Relaxed structures: Hf3Si2

The outermost plane of Hf on both faces of a (101) film of Hf3Si2 was replaced by Ti, Zr or Ta. The film has 25 atoms in its cell. They relaxed, at the in-plane lattice that an earlier step gave it.

A (101) film of Hf3Si2, about 8 Å thick, relaxed in PBEsol:
25
Lattice="6.9787 0 0 0 7.8554 0 0 0 20.5215" pbc="T T F"
Hf 5.704 1.298 6.741
Si 2.62 5.375 6.679
Hf 0.04 6.156 7.136
Si 4.357 6.934 7.3
Hf 1.207 3.375 7.721
Si 0.911 0.689 8.116
Hf 4.707 4.237 8.087
Hf 3.508 1.417 8.718
Si 6.144 2.185 9.144
Hf 2.286 6.455 9.178
Hf 5.739 7.381 9.647
Si 2.632 3.783 9.898
Hf 0 4.544 10.261
Si 4.347 5.305 10.623
Hf 1.24 1.708 10.875
Hf 4.693 2.633 11.344
Si 0.835 6.903 11.378
Hf 3.471 7.671 11.803
Si 6.068 0.543 12.405
Hf 2.271 4.852 12.435
Hf 5.772 5.713 12.8
Si 2.622 2.154 13.221
Hf 6.939 2.932 13.386
Si 4.359 3.713 13.843
Hf 1.275 7.791 13.781

A (101) film of Hf3Si2, about 8 Å thick, relaxed in r2SCAN:
25
Lattice="6.9787 0 0 0 7.8554 0 0 0 20.5215" pbc="T T F"
Si 2.622 5.401 6.621
Hf 5.699 1.33 6.708
Hf 0.047 6.166 7.077
Si 4.361 6.949 7.243
Hf 1.225 3.392 7.7
Si 0.905 0.701 8.088
Hf 4.699 4.244 8.056
Hf 3.508 1.418 8.72
Si 6.146 2.19 9.131
Hf 2.279 6.452 9.159
Hf 5.747 7.383 9.636
Si 2.634 3.782 9.901
Hf 0 4.544 10.261
Si 4.344 5.306 10.621
Hf 1.232 1.705 10.886
Hf 4.7 2.636 11.363
Si 0.833 6.898 11.391
Hf 3.471 7.67 11.801
Si 6.074 0.531 12.433
Hf 2.28 4.844 12.465
Hf 5.754 5.696 12.822
Si 2.618 2.139 13.278
Hf 6.932 2.922 13.445
Hf 1.28 7.758 13.814
Si 4.356 3.687 13.9

A (101) film of Hf3Si2, about 8 Å thick, with Ti for the outermost Hf, relaxed in PBEsol:
25
Lattice="6.9787 0 0 0 7.8554 0 0 0 20.1644" pbc="T T F"
Si 2.628 5.375 6.511
Ti 5.709 1.191 6.69
Hf 0.038 6.167 6.982
Si 4.361 6.938 7.132
Hf 1.207 3.388 7.541
Si 0.904 0.695 7.933
Hf 4.709 4.252 7.919
Hf 3.513 1.419 8.526
Si 6.14 2.188 8.937
Hf 2.283 6.464 9.012
Hf 5.738 7.385 9.48
Si 2.635 3.782 9.713
Hf 0 4.544 10.082
Si 4.344 5.306 10.451
Hf 1.24 1.703 10.684
Hf 4.696 2.624 11.152
Si 0.839 6.9 11.227
Hf 3.466 7.669 11.638
Si 6.074 0.538 12.231
Hf 2.27 4.836 12.246
Hf 5.772 5.7 12.623
Si 2.617 2.15 13.032
Hf 6.94 2.921 13.183
Ti 1.27 0.041 13.475
Si 4.35 3.713 13.653

A (101) film of Hf3Si2, about 8 Å thick, with Ti for the outermost Hf, relaxed in r2SCAN:
25
Lattice="6.9787 0 0 0 7.8554 0 0 0 20.1644" pbc="T T F"
Si 2.631 5.397 6.454
Ti 5.699 1.229 6.656
Hf 0.045 6.179 6.924
Si 4.364 6.949 7.076
Hf 1.219 3.403 7.521
Si 0.897 0.706 7.909
Hf 4.703 4.255 7.886
Hf 3.512 1.42 8.527
Si 6.142 2.193 8.929
Hf 2.278 6.46 8.992
Hf 5.744 7.388 9.469
Si 2.637 3.781 9.715
Hf 0 4.544 10.082
Si 4.342 5.307 10.449
Hf 1.234 1.701 10.695
Hf 4.7 2.628 11.172
Si 0.837 6.896 11.235
Hf 3.467 7.668 11.637
Si 6.081 0.526 12.256
Hf 2.275 4.834 12.279
Hf 5.76 5.685 12.644
Si 2.614 2.139 13.089
Hf 6.933 2.91 13.24
Ti 1.28 0.004 13.509
Si 4.348 3.691 13.711

A (101) film of Hf3Si2, about 8 Å thick, with Zr for the outermost Hf, relaxed in PBEsol:
25
Lattice="6.9787 0 0 0 7.8554 0 0 0 20.1644" pbc="T T F"
Zr 5.711 1.291 6.518
Si 2.622 5.377 6.502
Hf 0.038 6.153 6.965
Si 4.353 6.932 7.134
Hf 1.215 3.38 7.547
Si 0.913 0.691 7.933
Hf 4.705 4.245 7.913
Hf 3.507 1.42 8.536
Si 6.143 2.187 8.944
Hf 2.281 6.457 9.008
Hf 5.74 7.386 9.474
Si 2.633 3.781 9.721
Hf 0 4.544 10.082
Si 4.346 5.307 10.444
Hf 1.239 1.702 10.69
Hf 4.698 2.631 11.157
Si 0.836 6.902 11.22
Hf 3.472 7.669 11.628
Si 6.065 0.542 12.232
Hf 2.274 4.843 12.251
Hf 5.764 5.708 12.617
Si 2.625 2.156 13.031
Hf 6.941 2.935 13.2
Zr 1.267 7.797 13.646
Si 4.357 3.711 13.662

A (101) film of Hf3Si2, about 8 Å thick, with Zr for the outermost Hf, relaxed in r2SCAN:
25
Lattice="6.9787 0 0 0 7.8554 0 0 0 20.1644" pbc="T T F"
Si 2.623 5.404 6.447
Zr 5.704 1.325 6.475
Hf 0.044 6.161 6.91
Si 4.356 6.945 7.08
Hf 1.232 3.398 7.526
Si 0.906 0.703 7.906
Hf 4.697 4.253 7.883
Hf 3.507 1.42 8.534
Si 6.145 2.191 8.93
Hf 2.274 6.454 8.991
Hf 5.748 7.388 9.466
Si 2.636 3.78 9.722
Hf 0 4.544 10.082
Si 4.343 5.308 10.443
Hf 1.231 1.7 10.698
Hf 4.704 2.634 11.173
Si 0.834 6.897 11.235
Hf 3.471 7.668 11.631
Si 6.073 0.53 12.258
Hf 2.282 4.836 12.282
Hf 5.747 5.69 12.639
Si 2.623 2.143 13.084
Hf 6.934 2.927 13.254
Si 4.356 3.685 13.718
Zr 1.275 7.763 13.69

A (101) film of Hf3Si2, about 8 Å thick, with Ta for the outermost Hf, relaxed in PBEsol:
25
Lattice="6.9787 0 0 0 7.8554 0 0 0 20.1644" pbc="T T F"
Si 2.613 5.367 6.497
Ta 5.71 1.21 6.732
Hf 0.021 6.232 6.936
Si 4.353 6.924 7.097
Hf 1.165 3.391 7.536
Hf 4.727 4.23 7.895
Si 0.923 0.707 7.966
Hf 3.533 1.42 8.512
Si 6.151 2.191 9.001
Hf 2.293 6.457 8.99
Hf 5.703 7.37 9.468
Si 2.636 3.789 9.703
Hf 0 4.544 10.082
Si 4.342 5.299 10.461
Hf 1.276 1.718 10.696
Hf 4.685 2.631 11.174
Si 0.827 6.898 11.163
Hf 3.446 7.668 11.653
Si 6.055 0.526 12.199
Hf 2.251 4.858 12.27
Hf 5.814 5.697 12.628
Si 2.626 2.164 13.067
Hf 6.958 2.856 13.228
Ta 1.269 0.022 13.432
Si 4.366 3.722 13.668

A (101) film of Hf3Si2, about 8 Å thick, with Ta for the outermost Hf, relaxed in r2SCAN:
25
Lattice="6.9787 0 0 0 7.8554 0 0 0 20.1644" pbc="T T F"
Si 2.618 5.394 6.446
Ta 5.7 1.255 6.696
Hf 0.027 6.242 6.886
Si 4.361 6.942 7.047
Hf 1.179 3.405 7.512
Si 0.91 0.719 7.94
Hf 4.722 4.237 7.862
Hf 3.532 1.422 8.499
Si 6.15 2.196 8.987
Hf 2.288 6.458 8.973
Hf 5.707 7.374 9.465
Si 2.639 3.789 9.704
Hf 0 4.544 10.082
Si 4.34 5.299 10.46
Hf 1.271 1.714 10.7
Hf 4.69 2.63 11.191
Si 0.828 6.892 11.177
Hf 3.447 7.666 11.666
Si 6.068 0.514 12.224
Hf 2.257 4.851 12.302
Hf 5.8 5.683 12.652
Si 2.618 2.146 13.118
Hf 6.952 2.846 13.279
Ta 1.278 7.833 13.469
Si 4.361 3.694 13.718
